Relaxed structures: C12H8AgN5O3

Hydrostatic pressure was applied to C12H8AgN5O3. The atoms and the lattice relaxed at each pressure.

C12H8AgN5O3 (C2), relaxed in r2SCAN+D3(BJ):
{"group": "C2", "cell": {"a": 27.129, "b": 6.402, "c": 3.566, "beta": 93.68}, "sites": [["Ag", "2b", 0, 0.3042, 0.5], ["C", "4c", 0.0964, 0.5615, 0.5416], ["C", "4c", 0.1105, 0.2262, 0.34], ["C", "4c", 0.1454, 0.6166, 0.5123], ["C", "4c", 0.1602, 0.2715, 0.299], ["C", "4c", 0.1782, 0.4714, 0.3859], ["C", "4c", 0.1913, 0.1125, 0.1678], ["H", "4c", 0.0698, 0.6717, 0.639], ["H", "4c", 0.0952, 0.0738, 0.2706], ["H", "4c", 0.158, 0.7717, 0.5905], ["H", "4c", 0.2165, 0.5091, 0.3526], ["N", "2a", 0, 0.8665, 0], ["N", "4c", 0.0793, 0.3693, 0.4567], ["N", "4c", 0.2155, 0.9791, 0.0602], ["O", "2a", 0, 0.6716, 0], ["O", "4c", 0.0346, 0.9652, 0.8621]]}

C12H8AgN5O3 (C2), relaxed in rVV10:
{"group": "C2", "cell": {"a": 27.065, "b": 6.444, "c": 3.605, "beta": 94.22}, "sites": [["Ag", "2b", 0, 0.3106, 0.5], ["C", "4c", 0.098, 0.5639, 0.5463], ["C", "4c", 0.1108, 0.2276, 0.3403], ["C", "4c", 0.1476, 0.6161, 0.514], ["C", "4c", 0.161, 0.2706, 0.2971], ["C", "4c", 0.1799, 0.4694, 0.3846], ["C", "4c", 0.1916, 0.1109, 0.1626], ["H", "4c", 0.0718, 0.6754, 0.6464], ["H", "4c", 0.0946, 0.0766, 0.269], ["H", "4c", 0.1609, 0.7702, 0.5925], ["H", "4c", 0.2185, 0.505, 0.3489], ["N", "2a", 0, 0.8648, 0], ["N", "4c", 0.08, 0.3723, 0.4608], ["N", "4c", 0.2154, 0.9768, 0.0521], ["O", "2a", 0, 0.668, 0], ["O", "4c", 0.0354, 0.9644, 0.8645]]}

C12H8AgN5O3 (C2), relaxed in r2SCAN+rVV10:
{"group": "C2", "cell": {"a": 27.113, "b": 6.383, "c": 3.534, "beta": 93.88}, "sites": [["Ag", "2b", 0, 0.3027, 0.5], ["C", "4c", 0.0961, 0.5618, 0.5398], ["C", "4c", 0.1106, 0.2252, 0.3391], ["C", "4c", 0.1451, 0.6179, 0.5111], ["C", "4c", 0.1603, 0.2716, 0.2985], ["C", "4c", 0.1781, 0.4727, 0.3852], ["C", "4c", 0.1916, 0.1124, 0.1679], ["H", "4c", 0.0693, 0.6722, 0.6369], ["H", "4c", 0.0954, 0.0716, 0.27], ["H", "4c", 0.1576, 0.774, 0.5897], ["H", "4c", 0.2165, 0.5112, 0.352], ["N", "2a", 0, 0.8653, 0], ["N", "4c", 0.0792, 0.3684, 0.455], ["N", "4c", 0.2158, 0.9783, 0.061], ["O", "2a", 0, 0.6698, 0], ["O", "4c", 0.0346, 0.9645, 0.8613]]}

C12H8AgN5O3 (C2), relaxed in HSE06+D3(BJ):
{"group": "C2", "cell": {"a": 27.013, "b": 6.455, "c": 3.683, "beta": 93.33}, "sites": [["Ag", "2b", 0, 0.3115, 0.5], ["C", "4c", 0.0979, 0.5605, 0.5487], ["C", "4c", 0.11, 0.2314, 0.3336], ["C", "4c", 0.1473, 0.6112, 0.5197], ["C", "4c", 0.16, 0.272, 0.2942], ["C", "4c", 0.1792, 0.4662, 0.3883], ["C", "4c", 0.1903, 0.1138, 0.1563], ["H", "4c", 0.0719, 0.6708, 0.651], ["H", "4c", 0.0937, 0.0833, 0.2572], ["H", "4c", 0.1608, 0.7626, 0.6022], ["H", "4c", 0.2179, 0.5, 0.3563], ["N", "2a", 0, 0.8676, 0], ["N", "4c", 0.0797, 0.3737, 0.4572], ["N", "4c", 0.2141, 0.9831, 0.044], ["O", "2a", 0, 0.6762, 0], ["O", "4c", 0.0347, 0.9645, 0.8689]]}

C12H8AgN5O3 (C2), at 1.5 GPa, relaxed in r2SCAN+D3(BJ):
{"group": "C2", "cell": {"a": 26.722, "b": 6.242, "c": 3.438, "beta": 95.98}, "sites": [["Ag", "2b", 0, 0.2963, 0.5], ["C", "4c", 0.0969, 0.5647, 0.5381], ["C", "4c", 0.1126, 0.2197, 0.3504], ["C", "4c", 0.1457, 0.6275, 0.4963], ["C", "4c", 0.1622, 0.2724, 0.2964], ["C", "4c", 0.1792, 0.4817, 0.3677], ["C", "4c", 0.1939, 0.1104, 0.1687], ["H", "4c", 0.0699, 0.6758, 0.6375], ["H", "4c", 0.098, 0.0601, 0.2916], ["H", "4c", 0.1578, 0.789, 0.5673], ["H", "4c", 0.2171, 0.5256, 0.3211], ["N", "2a", 0, 0.8543, 0], ["N", "4c", 0.0806, 0.3641, 0.4648], ["N", "4c", 0.2181, 0.9718, 0.0664], ["O", "2a", 0, 0.6545, 0], ["O", "4c", 0.0356, 0.9554, 0.8725]]}

C12H8AgN5O3 (C2), at 1.5 GPa, relaxed in rVV10:
{"group": "C2", "cell": {"a": 26.699, "b": 6.285, "c": 3.481, "beta": 96.75}, "sites": [["Ag", "2b", 0, 0.2966, 0.5], ["C", "4c", 0.0978, 0.5661, 0.5393], ["C", "4c", 0.113, 0.2202, 0.3522], ["C", "4c", 0.1468, 0.628, 0.4929], ["C", "4c", 0.1628, 0.2725, 0.2948], ["C", "4c", 0.18, 0.4817, 0.363], ["C", "4c", 0.1942, 0.1104, 0.1658], ["H", "4c", 0.0711, 0.6776, 0.6405], ["H", "4c", 0.098, 0.0608, 0.2938], ["H", "4c", 0.1592, 0.7896, 0.5616], ["H", "4c", 0.2181, 0.5253, 0.3129], ["N", "2a", 0, 0.8512, 0], ["N", "4c", 0.0811, 0.3651, 0.4686], ["N", "4c", 0.2183, 0.9715, 0.0623], ["O", "2a", 0, 0.6498, 0], ["O", "4c", 0.0362, 0.9532, 0.8749]]}

C12H8AgN5O3 (C2), at 1.5 GPa, relaxed in r2SCAN+rVV10:
{"group": "C2", "cell": {"a": 26.712, "b": 6.233, "c": 3.416, "beta": 96.15}, "sites": [["Ag", "2b", 0, 0.2949, 0.5], ["C", "4c", 0.0966, 0.5646, 0.5369], ["C", "4c", 0.1126, 0.219, 0.3503], ["C", "4c", 0.1454, 0.6283, 0.4952], ["C", "4c", 0.1622, 0.2726, 0.2963], ["C", "4c", 0.179, 0.4827, 0.3666], ["C", "4c", 0.1941, 0.1105, 0.1697], ["H", "4c", 0.0695, 0.6756, 0.6363], ["H", "4c", 0.0982, 0.0585, 0.292], ["H", "4c", 0.1573, 0.7904, 0.5666], ["H", "4c", 0.217, 0.5274, 0.3196], ["N", "2a", 0, 0.8538, 0], ["N", "4c", 0.0804, 0.3632, 0.4641], ["N", "4c", 0.2183, 0.9715, 0.0683], ["O", "2a", 0, 0.6537, 0], ["O", "4c", 0.0356, 0.9552, 0.8719]]}

C12H8AgN5O3 (C2), at 1.5 GPa, relaxed in HSE06+D3(BJ):
{"group": "C2", "cell": {"a": 26.657, "b": 6.28, "c": 3.507, "beta": 95.77}, "sites": [["Ag", "2b", 0, 0.2984, 0.5], ["C", "4c", 0.0978, 0.5639, 0.543], ["C", "4c", 0.1122, 0.2234, 0.3456], ["C", "4c", 0.1469, 0.6242, 0.5025], ["C", "4c", 0.1619, 0.2731, 0.2945], ["C", "4c", 0.1797, 0.4784, 0.3716], ["C", "4c", 0.1932, 0.1117, 0.1626], ["H", "4c", 0.0712, 0.6751, 0.6452], ["H", "4c", 0.097, 0.0665, 0.281], ["H", "4c", 0.1595, 0.7834, 0.5764], ["H", "4c", 0.218, 0.5198, 0.3279], ["N", "2a", 0, 0.854, 0], ["N", "4c", 0.0809, 0.367, 0.4646], ["N", "4c", 0.2173, 0.9759, 0.0572], ["O", "2a", 0, 0.6576, 0], ["O", "4c", 0.0354, 0.9534, 0.8768]]}

C12H8AgN5O3 (C2), at 3 GPa, relaxed in r2SCAN+D3(BJ):
{"group": "C2", "cell": {"a": 26.478, "b": 6.146, "c": 3.353, "beta": 97.11}, "sites": [["Ag", "2b", 0, 0.2928, 0.5], ["C", "4c", 0.0972, 0.5668, 0.537], ["C", "4c", 0.1139, 0.2162, 0.3561], ["C", "4c", 0.146, 0.6333, 0.4891], ["C", "4c", 0.1634, 0.2725, 0.2958], ["C", "4c", 0.1798, 0.4868, 0.3587], ["C", "4c", 0.1955, 0.1083, 0.17], ["H", "4c", 0.07, 0.6786, 0.638], ["H", "4c", 0.0996, 0.0527, 0.3026], ["H", "4c", 0.1577, 0.7982, 0.5576], ["H", "4c", 0.2175, 0.5341, 0.3045], ["N", "2a", 0, 0.8489, 0], ["N", "4c", 0.0813, 0.3616, 0.469], ["N", "4c", 0.2196, 0.9661, 0.0709], ["O", "2a", 0, 0.6462, 0], ["O", "4c", 0.0362, 0.9515, 0.8788]]}

C12H8AgN5O3 (C2), at 3 GPa, relaxed in rVV10:
{"group": "C2", "cell": {"a": 26.409, "b": 6.192, "c": 3.397, "beta": 96.9}, "sites": [["Ag", "2b", 0, 0.7079, 0.5], ["C", "4c", 0.098, 0.432, 0.6581], ["C", "4c", 0.1142, 0.7834, 0.8698], ["C", "4c", 0.1468, 0.3663, 0.8088], ["C", "4c", 0.1639, 0.7274, 0.0335], ["C", "4c", 0.1804, 0.5131, 0.0074], ["C", "4c", 0.1957, 0.8915, 0.2239], ["H", "4c", 0.071, 0.3198, 0.5013], ["H", "4c", 0.0997, 0.9466, 0.8931], ["H", "4c", 0.1589, 0.2013, 0.7677], ["H", "4c", 0.2182, 0.466, 0.1408], ["N", "2a", 0, 0.1539, 0], ["N", "4c", 0.0818, 0.6376, 0.6903], ["N", "4c", 0.2197, 0.0341, 0.372], ["O", "2a", 0, 0.3581, 0], ["O", "4c", 0.0368, 0.0505, 0.193]]}

C12H8AgN5O3 (C2), at 3 GPa, relaxed in r2SCAN+rVV10:
{"group": "C2", "cell": {"a": 26.466, "b": 6.139, "c": 3.337, "beta": 97.23}, "sites": [["Ag", "2b", 0, 0.2919, 0.5], ["C", "4c", 0.097, 0.5666, 0.5362], ["C", "4c", 0.1139, 0.2157, 0.3557], ["C", "4c", 0.1457, 0.6338, 0.4883], ["C", "4c", 0.1634, 0.2726, 0.2952], ["C", "4c", 0.1797, 0.4875, 0.3575], ["C", "4c", 0.1956, 0.1084, 0.1703], ["H", "4c", 0.0697, 0.6784, 0.6376], ["H", "4c", 0.0998, 0.0515, 0.3025], ["H", "4c", 0.1574, 0.7992, 0.5572], ["H", "4c", 0.2174, 0.5355, 0.3027], ["N", "2a", 0, 0.8489, 0], ["N", "4c", 0.0812, 0.3609, 0.4683], ["N", "4c", 0.2198, 0.9657, 0.0723], ["O", "2a", 0, 0.6459, 0], ["O", "4c", 0.0362, 0.9517, 0.878]]}

C12H8AgN5O3 (C2), at 3 GPa, relaxed in HSE06+D3(BJ):
{"group": "C2", "cell": {"a": 26.41, "b": 6.172, "c": 3.405, "beta": 97.06}, "sites": [["Ag", "2b", 0, 0.293, 0.5], ["C", "4c", 0.098, 0.5661, 0.5413], ["C", "4c", 0.1136, 0.219, 0.3529], ["C", "4c", 0.1468, 0.6311, 0.4933], ["C", "4c", 0.1632, 0.2733, 0.2942], ["C", "4c", 0.1801, 0.4847, 0.3612], ["C", "4c", 0.1949, 0.1096, 0.1651], ["H", "4c", 0.0711, 0.678, 0.6448], ["H", "4c", 0.0989, 0.0573, 0.2951], ["H", "4c", 0.1589, 0.7946, 0.563], ["H", "4c", 0.2181, 0.5302, 0.3091], ["N", "2a", 0, 0.8477, 0], ["N", "4c", 0.0816, 0.3637, 0.4699], ["N", "4c", 0.219, 0.9699, 0.0637], ["O", "2a", 0, 0.6481, 0], ["O", "4c", 0.0361, 0.9487, 0.8831]]}

C12H8AgN5O3 (C2), at 4.5 GPa, relaxed in r2SCAN+D3(BJ):
{"group": "C2", "cell": {"a": 26.204, "b": 6.078, "c": 3.29, "beta": 96.52}, "sites": [["Ag", "2b", 0, 0.7094, 0.5], ["C", "4c", 0.0975, 0.4318, 0.6581], ["C", "4c", 0.1147, 0.7862, 0.8696], ["C", "4c", 0.1462, 0.3628, 0.8077], ["C", "4c", 0.1643, 0.7275, 0.0338], ["C", "4c", 0.1802, 0.5098, 0.0084], ["C", "4c", 0.1966, 0.8933, 0.2229], ["H", "4c", 0.0701, 0.3194, 0.5006], ["H", "4c", 0.1008, 0.9524, 0.8915], ["H", "4c", 0.1578, 0.1957, 0.7639], ["H", "4c", 0.2178, 0.4601, 0.1435], ["N", "2a", 0, 0.1542, 0], ["N", "4c", 0.0819, 0.64, 0.6916], ["N", "4c", 0.2207, 0.0384, 0.3676], ["O", "2a", 0, 0.359, 0], ["O", "4c", 0.0367, 0.0506, 0.1898]]}

C12H8AgN5O3 (C2), at 4.5 GPa, relaxed in rVV10:
{"group": "C2", "cell": {"a": 26.181, "b": 6.118, "c": 3.33, "beta": 96.12}, "sites": [["Ag", "2b", 0, 0.7105, 0.5], ["C", "4c", 0.0981, 0.4307, 0.6585], ["C", "4c", 0.115, 0.7858, 0.87], ["C", "4c", 0.1469, 0.3623, 0.8115], ["C", "4c", 0.1647, 0.7273, 0.0362], ["C", "4c", 0.1808, 0.5096, 0.0125], ["C", "4c", 0.1968, 0.893, 0.226], ["H", "4c", 0.071, 0.3179, 0.4997], ["H", "4c", 0.1008, 0.9517, 0.8924], ["H", "4c", 0.1587, 0.195, 0.7698], ["H", "4c", 0.2183, 0.4602, 0.1497], ["N", "2a", 0, 0.1571, 0], ["N", "4c", 0.0822, 0.6393, 0.6902], ["N", "4c", 0.2209, 0.0384, 0.3713], ["O", "2a", 0, 0.3636, 0], ["O", "4c", 0.0373, 0.0526, 0.1902]]}

C12H8AgN5O3 (C2), at 4.5 GPa, relaxed in r2SCAN+rVV10:
{"group": "C2", "cell": {"a": 26.173, "b": 6.072, "c": 3.277, "beta": 96.35}, "sites": [["Ag", "2b", 0, 0.7099, 0.5], ["C", "4c", 0.0973, 0.4318, 0.6585], ["C", "4c", 0.1147, 0.7867, 0.8694], ["C", "4c", 0.146, 0.3625, 0.8083], ["C", "4c", 0.1643, 0.7276, 0.034], ["C", "4c", 0.1801, 0.5094, 0.0094], ["C", "4c", 0.1967, 0.8935, 0.2225], ["H", "4c", 0.0699, 0.3192, 0.5008], ["H", "4c", 0.1008, 0.9533, 0.8909], ["H", "4c", 0.1576, 0.1949, 0.7641], ["H", "4c", 0.2177, 0.4593, 0.1453], ["N", "2a", 0, 0.154, 0], ["N", "4c", 0.0817, 0.6405, 0.6916], ["N", "4c", 0.2208, 0.039, 0.3666], ["O", "2a", 0, 0.3591, 0], ["O", "4c", 0.0367, 0.0502, 0.1908]]}

C12H8AgN5O3 (C2), at 4.5 GPa, relaxed in HSE06+D3(BJ):
{"group": "C2", "cell": {"a": 26.144, "b": 6.097, "c": 3.331, "beta": 96.7}, "sites": [["Ag", "2b", 0, 0.7101, 0.5], ["C", "4c", 0.0981, 0.4323, 0.6555], ["C", "4c", 0.1145, 0.7838, 0.8713], ["C", "4c", 0.1468, 0.3644, 0.8059], ["C", "4c", 0.1641, 0.7267, 0.0343], ["C", "4c", 0.1805, 0.5112, 0.007], ["C", "4c", 0.1961, 0.8922, 0.2259], ["H", "4c", 0.071, 0.3198, 0.4966], ["H", "4c", 0.1002, 0.9486, 0.8961], ["H", "4c", 0.1587, 0.1982, 0.7624], ["H", "4c", 0.2182, 0.463, 0.1408], ["N", "2a", 0, 0.1559, 0], ["N", "4c", 0.0821, 0.6383, 0.6907], ["N", "4c", 0.2202, 0.035, 0.3725], ["O", "2a", 0, 0.3577, 0], ["O", "4c", 0.0366, 0.0538, 0.1852]]}
